Relaxed structures: AgGaS2

Films of AgGaS2 with (110) faces were cut to different thicknesses. Each has the bulk's composition, and bare surfaces. The in-plane lattice was held at the bulk's, and all atoms relaxed.

The (110) surface of AgGaS2 (I-42d), 8.0 Å film, relaxed in r2SCAN (VASP):
16
Lattice="6.6007 0.081 0 -1.673 6.3857 0 0 0 19.2483" pbc="T T F"
S 1.414 4.249 6.043
S 5.467 0.697 6.684
Ag -0.518 3.072 6.997
Ga 1.807 6.089 7.109
Ag 2.265 3.439 8.264
Ga 6.566 0.121 8.586
S 2.142 0.816 8.553
S 4.705 4.232 8.813
S 5.542 1.039 10.436
Ga 5.729 3.314 10.662
S 1.306 4.009 10.695
Ag 3.102 0.247 10.984
Ga 2.643 2.896 12.139
Ag -1.354 6.265 12.251
S 4.63 3.89 12.564
S 2.25 1.056 13.206

The (110) surface of AgGaS2 (I-42d), 10.0 Å film, relaxed in PBEsol (GPAW):
20
Lattice="6.6341 -0.0169 0 -1.7763 6.3919 0 0 0 21.246" pbc="T T F"
S 1.395 4.168 6.083
S 5.538 0.667 6.762
Ag -0.509 3.085 7.095
Ga 1.763 6.037 7.18
Ag 2.215 3.455 8.315
S 2.173 0.867 8.537
Ga 0.001 0.056 8.67
S 4.648 4.127 8.765
Ag 3.298 0.006 10.623
S 5.643 0.914 10.589
Ga 5.679 3.23 10.623
S 1.268 3.896 10.657
S 4.54 3.986 12.481
Ga 2.375 3.171 12.576
S 2.17 0.862 12.709
Ag 6.32 0.119 12.931
Ga 1.934 6.262 14.066
Ag -0.681 2.86 14.151
S 1.479 4.063 14.484
S 5.415 0.72 15.163

The (110) surface of AgGaS2 (I-42d), 12.0 Å film, relaxed in r2SCAN (VASP):
24
Lattice="6.6007 0.081 0 -1.673 6.3857 0 0 0 23.2436" pbc="T T F"
S 1.433 4.215 6.007
S 5.484 0.692 6.689
Ag -0.502 3.081 7.01
Ga 1.827 6.064 7.054
Ag 2.284 3.448 8.239
S 2.149 0.827 8.44
Ga -0.008 0.034 8.584
S 4.71 4.227 8.826
S 5.625 1.024 10.462
Ag 1.593 6.424 10.625
Ga 5.722 3.301 10.666
S 1.318 3.886 10.67
Ga 2.422 3.261 12.578
S 4.618 3.927 12.574
Ag 4.893 6.464 12.618
S 2.325 0.983 12.782
S 1.409 4.187 14.417
Ga 3.293 0.075 14.66
S 5.45 0.868 14.803
Ag 5.584 3.489 15.005
Ag 2.798 3.121 16.234
Ga -1.473 6.023 16.189
S 2.184 0.652 16.555
S 4.734 4.255 17.237

The (110) surface of AgGaS2 (I-42d), 12.0 Å film, relaxed in PBEsol (GPAW):
24
Lattice="6.6341 -0.0169 0 -1.7763 6.3919 0 0 0 23.2436" pbc="T T F"
S 1.351 4.142 6.091
S 5.536 0.637 6.73
Ag -0.543 3.059 7.136
Ga 1.761 6.014 7.168
Ag 2.232 3.436 8.293
S 2.172 0.855 8.513
Ga 0.005 0.04 8.639
S 4.641 4.113 8.828
S 5.629 0.892 10.538
S 1.267 3.886 10.644
Ag 1.515 6.379 10.593
Ga 5.684 3.197 10.682
Ga 2.367 3.205 12.561
S 4.584 3.877 12.599
S 2.312 0.9 12.706
Ag 4.832 6.37 12.651
S 1.324 4.122 14.415
Ga 3.322 0.032 14.605
S 5.489 0.846 14.73
Ag 5.549 3.427 14.951
Ag 2.774 3.05 16.108
Ga -1.556 6.023 16.076
S 2.219 0.645 16.513
S 4.668 4.133 17.153
